Relaxed structures: YScIn6

In YScIn6, one In atom in 24 (next to 8 In and 4 Y) was replaced by Ge, Cd or Pb. All runs used one cell of 32 atoms, in which the atoms and the lattice relaxed.

YScIn6 (P4/mmm), relaxed in r2SCAN+rVV10:
{"group": "P4/mmm", "cell": {"a": 4.528, "c": 9.07}, "sites": [["In", "1c", 0.5, 0.5, 0], ["In", "1d", 0.5, 0.5, 0.5], ["In", "4i", 0, 0.5, 0.2574], ["Sc", "1b", 0, 0, 0.5], ["Y", "1a", 0, 0, 0]]}

YScIn6 (P4/mmm), relaxed in HSE06:
{"group": "P4/mmm", "cell": {"a": 4.561, "c": 9.13}, "sites": [["In", "1c", 0.5, 0.5, 0], ["In", "1d", 0.5, 0.5, 0.5], ["In", "4i", 0, 0.5, 0.2573], ["Sc", "1b", 0, 0, 0.5], ["Y", "1a", 0, 0, 0]]}

Ge substituting for In (next to 8 In and 4 Y) in YScIn6 (P4/mmm), 1 in 24, relaxed in r2SCAN:
{"group": "I4/mmm", "cell": {"a": 9.055, "c": 18.304}, "sites": [["Ge", "2a", 0, 0, 0], ["In", "2b", 0, 0, 0.5], ["In", "4c", 0, 0.5, 0], ["In", "4d", 0, 0.5, 0.25], ["In", "4e", 0, 0, 0.2537], ["In", "16n", 0, 0.2481, 0.1314], ["In", "16n", 0, 0.25, 0.3733], ["Sc", "8f", 0.25, 0.25, 0.25], ["Y", "8h", 0.2382, 0.2382, 0]]}

Ge substituting for In (next to 8 In and 4 Y) in YScIn6 (P4/mmm), 1 in 24, relaxed in PBEsol:
{"group": "I4/mmm", "cell": {"a": 8.971, "c": 18.105}, "sites": [["Ge", "2a", 0, 0, 0], ["In", "2b", 0, 0, 0.5], ["In", "4c", 0, 0.5, 0], ["In", "4d", 0, 0.5, 0.25], ["In", "4e", 0, 0, 0.2535], ["In", "16n", 0, 0.2478, 0.1308], ["In", "16n", 0, 0.2502, 0.3734], ["Sc", "8f", 0.25, 0.25, 0.25], ["Y", "8h", 0.2391, 0.2391, 0]]}

Ge substituting for In (next to 8 In and 4 Y) in YScIn6 (P4/mmm), 1 in 24, relaxed in r2SCAN+rVV10:
{"group": "I4/mmm", "cell": {"a": 9.003, "c": 18.209}, "sites": [["Ge", "2b", 0, 0, 0.5], ["In", "2a", 0, 0, 0], ["In", "4c", 0, 0.5, 0], ["In", "4d", 0, 0.5, 0.25], ["In", "4e", 0, 0, 0.2465], ["In", "16n", 0, 0.2481, 0.3689], ["In", "16n", 0, 0.25, 0.1267], ["Sc", "8f", 0.25, 0.25, 0.25], ["Y", "8h", 0.239, 0.239, 0.5]]}

Ge substituting for In (next to 8 In and 4 Y) in YScIn6 (P4/mmm), 1 in 24, relaxed in HSE06:
{"group": "I4/mmm", "cell": {"a": 9.071, "c": 18.312}, "sites": [["Ge", "2b", 0, 0, 0.5], ["In", "2a", 0, 0, 0], ["In", "4c", 0, 0.5, 0], ["In", "4d", 0, 0.5, 0.25], ["In", "4e", 0, 0, 0.246], ["In", "16n", 0, 0.2481, 0.3686], ["In", "16n", 0, 0.2499, 0.1265], ["Sc", "8f", 0.25, 0.25, 0.25], ["Y", "8h", 0.2376, 0.2376, 0.5]]}

Cd substituting for In (next to 8 In and 4 Y) in YScIn6 (P4/mmm), 1 in 24, relaxed in r2SCAN:
{"group": "I4/mmm", "cell": {"a": 9.104, "c": 18.176}, "sites": [["Cd", "2b", 0, 0, 0.5], ["In", "2a", 0, 0, 0], ["In", "4c", 0, 0.5, 0], ["In", "4d", 0, 0.5, 0.25], ["In", "4e", 0, 0, 0.2502], ["In", "16n", 0, 0.2483, 0.3727], ["In", "16n", 0, 0.2507, 0.1291], ["Sc", "8f", 0.25, 0.25, 0.25], ["Y", "8h", 0.2477, 0.2477, 0]]}

Cd substituting for In (next to 8 In and 4 Y) in YScIn6 (P4/mmm), 1 in 24, relaxed in PBEsol:
{"group": "I4/mmm", "cell": {"a": 9.016, "c": 17.982}, "sites": [["Cd", "2b", 0, 0, 0.5], ["In", "2a", 0, 0, 0], ["In", "4c", 0, 0.5, 0], ["In", "4d", 0, 0.5, 0.25], ["In", "4e", 0, 0, 0.2502], ["In", "16n", 0, 0.2482, 0.373], ["In", "16n", 0, 0.2508, 0.1289], ["Sc", "8f", 0.25, 0.25, 0.25], ["Y", "8h", 0.2479, 0.2479, 0]]}

Cd substituting for In (next to 8 In and 4 Y) in YScIn6 (P4/mmm), 1 in 24, relaxed in r2SCAN+rVV10:
{"group": "I4/mmm", "cell": {"a": 9.047, "c": 18.083}, "sites": [["Cd", "2a", 0, 0, 0], ["In", "2b", 0, 0, 0.5], ["In", "4c", 0, 0.5, 0], ["In", "4d", 0, 0.5, 0.25], ["In", "4e", 0, 0, 0.2498], ["In", "16n", 0, 0.2482, 0.1272], ["In", "16n", 0, 0.2507, 0.371], ["Sc", "8f", 0.25, 0.25, 0.25], ["Y", "8h", 0.2478, 0.2478, 0.5]]}

Cd substituting for In (next to 8 In and 4 Y) in YScIn6 (P4/mmm), 1 in 24, relaxed in HSE06:
{"group": "I4/mmm", "cell": {"a": 9.113, "c": 18.209}, "sites": [["Cd", "2a", 0, 0, 0], ["In", "2b", 0, 0, 0.5], ["In", "4c", 0, 0.5, 0], ["In", "4d", 0, 0.5, 0.25], ["In", "4e", 0, 0, 0.2497], ["In", "16n", 0, 0.2484, 0.1271], ["In", "16n", 0, 0.2507, 0.371], ["Sc", "8f", 0.25, 0.25, 0.25], ["Y", "8h", 0.2474, 0.2474, 0.5]]}

Pb substituting for In (next to 8 In and 4 Y) in YScIn6 (P4/mmm), 1 in 24, relaxed in r2SCAN:
{"group": "I4/mmm", "cell": {"a": 9.125, "c": 18.306}, "sites": [["In", "2a", 0, 0, 0], ["In", "4c", 0, 0.5, 0], ["In", "4d", 0, 0.5, 0.25], ["In", "4e", 0, 0, 0.2496], ["In", "16n", 0, 0.2488, 0.1285], ["In", "16n", 0, 0.2531, 0.3689], ["Pb", "2b", 0, 0, 0.5], ["Sc", "8f", 0.25, 0.25, 0.25], ["Y", "8h", 0.2486, 0.2486, 0.5]]}

Pb substituting for In (next to 8 In and 4 Y) in YScIn6 (P4/mmm), 1 in 24, relaxed in PBEsol:
{"group": "I4/mmm", "cell": {"a": 9.038, "c": 18.114}, "sites": [["In", "2b", 0, 0, 0.5], ["In", "4c", 0, 0.5, 0], ["In", "4d", 0, 0.5, 0.25], ["In", "4e", 0, 0, 0.2503], ["In", "16n", 0, 0.2489, 0.3717], ["In", "16n", 0, 0.2529, 0.1306], ["Pb", "2a", 0, 0, 0], ["Sc", "8f", 0.25, 0.25, 0.25], ["Y", "8h", 0.2489, 0.2489, 0]]}

Pb substituting for In (next to 8 In and 4 Y) in YScIn6 (P4/mmm), 1 in 24, relaxed in r2SCAN+rVV10:
{"group": "I4/mmm", "cell": {"a": 9.074, "c": 18.207}, "sites": [["In", "2b", 0, 0, 0.5], ["In", "4c", 0, 0.5, 0], ["In", "4d", 0, 0.5, 0.25], ["In", "4e", 0, 0, 0.2503], ["In", "16n", 0, 0.2489, 0.3716], ["In", "16n", 0, 0.253, 0.1309], ["Pb", "2a", 0, 0, 0], ["Sc", "8f", 0.25, 0.25, 0.25], ["Y", "8h", 0.2487, 0.2487, 0]]}

Pb substituting for In (next to 8 In and 4 Y) in YScIn6 (P4/mmm), 1 in 24, relaxed in HSE06:
{"group": "I4/mmm", "cell": {"a": 9.138, "c": 18.32}, "sites": [["In", "2a", 0, 0, 0], ["In", "4c", 0, 0.5, 0], ["In", "4d", 0, 0.5, 0.25], ["In", "4e", 0, 0, 0.2495], ["In", "16n", 0, 0.2488, 0.1283], ["In", "16n", 0, 0.2529, 0.369], ["Pb", "2b", 0, 0, 0.5], ["Sc", "8f", 0.25, 0.25, 0.25], ["Y", "8h", 0.2482, 0.2482, 0.5]]}
